Relaxed structures: TaMoSi

In TaMoSi, every Ta atom was replaced by Nb or Hf. Each began in the structure of TaMoSi, and the atoms and the lattice relaxed within its symmetry.

TaMoSi (P-62m), relaxed in AM05 (VASP):
{"group": "P-62m", "cell": {"a": 6.887, "c": 3.282}, "sites": [["Mo", "3g", 0, 0.7405, 0.5], ["Si", "1a", 0, 0, 0], ["Si", "2d", "1/3", "2/3", 0.5], ["Ta", "3f", 0, 0.4007, 0]]}

TaMoSi (P-62m), relaxed in BEEF-vdW (VASP):
{"group": "P-62m", "cell": {"a": 6.95, "c": 3.324}, "sites": [["Mo", "3g", 0, 0.7407, 0.5], ["Si", "1a", 0, 0, 0], ["Si", "2d", "1/3", "2/3", 0.5], ["Ta", "3f", 0, 0.4012, 0]]}

TaMoSi (P-62m), relaxed in MS2 (VASP):
{"group": "P-62m", "cell": {"a": 6.909, "c": 3.288}, "sites": [["Mo", "3g", 0, 0.74, 0.5], ["Si", "1a", 0, 0, 0], ["Si", "2d", "1/3", "2/3", 0.5], ["Ta", "3f", 0, 0.4005, 0]]}

NbMoSi (P-62m), relaxed in AM05 (VASP):
{"group": "P-62m", "cell": {"a": 6.881, "c": 3.301}, "sites": [["Mo", "3g", 0, 0.7412, 0.5], ["Nb", "3f", 0, 0.4021, 0], ["Si", "1a", 0, 0, 0], ["Si", "2d", "1/3", "2/3", 0.5]]}

NbMoSi (P-62m), relaxed in BEEF-vdW (VASP):
{"group": "P-62m", "cell": {"a": 6.948, "c": 3.342}, "sites": [["Mo", "3g", 0, 0.7413, 0.5], ["Nb", "3f", 0, 0.4026, 0], ["Si", "1a", 0, 0, 0], ["Si", "2d", "1/3", "2/3", 0.5]]}

NbMoSi (P-62m), relaxed in MS2 (VASP):
{"group": "P-62m", "cell": {"a": 6.921, "c": 3.33}, "sites": [["Mo", "3g", 0, 0.7415, 0.5], ["Nb", "3f", 0, 0.4023, 0], ["Si", "1a", 0, 0, 0], ["Si", "2d", "1/3", "2/3", 0.5]]}

HfMoSi (P-62m), relaxed in AM05 (VASP):
{"group": "P-62m", "cell": {"a": 6.991, "c": 3.413}, "sites": [["Hf", "3f", 0, 0.3965, 0], ["Mo", "3g", 0, 0.7416, 0.5], ["Si", "1a", 0, 0, 0], ["Si", "2d", "1/3", "2/3", 0.5]]}

HfMoSi (P-62m), relaxed in MS2 (VASP):
{"group": "P-62m", "cell": {"a": 7.017, "c": 3.419}, "sites": [["Hf", "3f", 0, 0.3945, 0], ["Mo", "3g", 0, 0.7408, 0.5], ["Si", "1a", 0, 0, 0], ["Si", "2d", "1/3", "2/3", 0.5]]}

HfMoSi (P-62m), relaxed in HSE06 (our DFT code):
{"group": "P-62m", "cell": {"a": 7.047, "c": 3.427}, "sites": [["Hf", "3f", 0, 0.3903, 0], ["Mo", "3g", 0, 0.7413, 0.5], ["Si", "1a", 0, 0, 0], ["Si", "2d", "1/3", "2/3", 0.5]]}

HfMoSi (P-62m), relaxed in HISS (our DFT code):
{"group": "P-62m", "cell": {"a": 7.052, "c": 3.401}, "sites": [["Hf", "3f", 0, 0.387, 0], ["Mo", "3g", 0, 0.7417, 0.5], ["Si", "1a", 0, 0, 0], ["Si", "2d", "1/3", "2/3", 0.5]]}

HfMoSi (P-62m), held on the lattice of TaMoSi, relaxed in r2SCAN (our DFT code):
{"group": "P-62m", "cell": {"a": 6.913, "c": 3.313}, "sites": [["Hf", "3f", 0, 0.3956, 0], ["Mo", "3g", 0, 0.7399, 0.5], ["Si", "1a", 0, 0, 0], ["Si", "2d", "1/3", "2/3", 0.5]]}

HfMoSi (P-62m), held on the lattice of TaMoSi, relaxed in PBEsol (our DFT code):
{"group": "P-62m", "cell": {"a": 6.892, "c": 3.29}, "sites": [["Hf", "3f", 0, 0.3959, 0], ["Mo", "3g", 0, 0.7396, 0.5], ["Si", "1a", 0, 0, 0], ["Si", "2d", "1/3", "2/3", 0.5]]}

HfMoSi (P-62m), held on the lattice of TaMoSi, relaxed in AM05 (VASP):
{"group": "P-62m", "cell": {"a": 6.887, "c": 3.282}, "sites": [["Hf", "3f", 0, 0.3954, 0], ["Mo", "3g", 0, 0.7395, 0.5], ["Si", "1a", 0, 0, 0], ["Si", "2d", "1/3", "2/3", 0.5]]}

HfMoSi (P-62m), held on the lattice of TaMoSi, relaxed in BEEF-vdW (VASP):
{"group": "P-62m", "cell": {"a": 6.95, "c": 3.324}, "sites": [["Hf", "3f", 0, 0.3958, 0], ["Mo", "3g", 0, 0.7398, 0.5], ["Si", "1a", 0, 0, 0], ["Si", "2d", "1/3", "2/3", 0.5]]}

HfMoSi (P-62m), held on the lattice of TaMoSi, relaxed in MS2 (VASP):
{"group": "P-62m", "cell": {"a": 6.909, "c": 3.288}, "sites": [["Hf", "3f", 0, 0.3942, 0], ["Mo", "3g", 0, 0.739, 0.5], ["Si", "1a", 0, 0, 0], ["Si", "2d", "1/3", "2/3", 0.5]]}

HfMoSi (P-62m), held on the lattice of TaMoSi, relaxed in HSE06 (our DFT code):
{"group": "P-62m", "cell": {"a": 6.899, "c": 3.299}, "sites": [["Hf", "3f", 0, 0.3927, 0], ["Mo", "3g", 0, 0.7396, 0.5], ["Si", "1a", 0, 0, 0], ["Si", "2d", "1/3", "2/3", 0.5]]}

HfMoSi (P-62m), held on the lattice of TaMoSi, relaxed in HISS (our DFT code):
{"group": "P-62m", "cell": {"a": 6.877, "c": 3.288}, "sites": [["Hf", "3f", 0, 0.3902, 0], ["Mo", "3g", 0, 0.7399, 0.5], ["Si", "1a", 0, 0, 0], ["Si", "2d", "1/3", "2/3", 0.5]]}
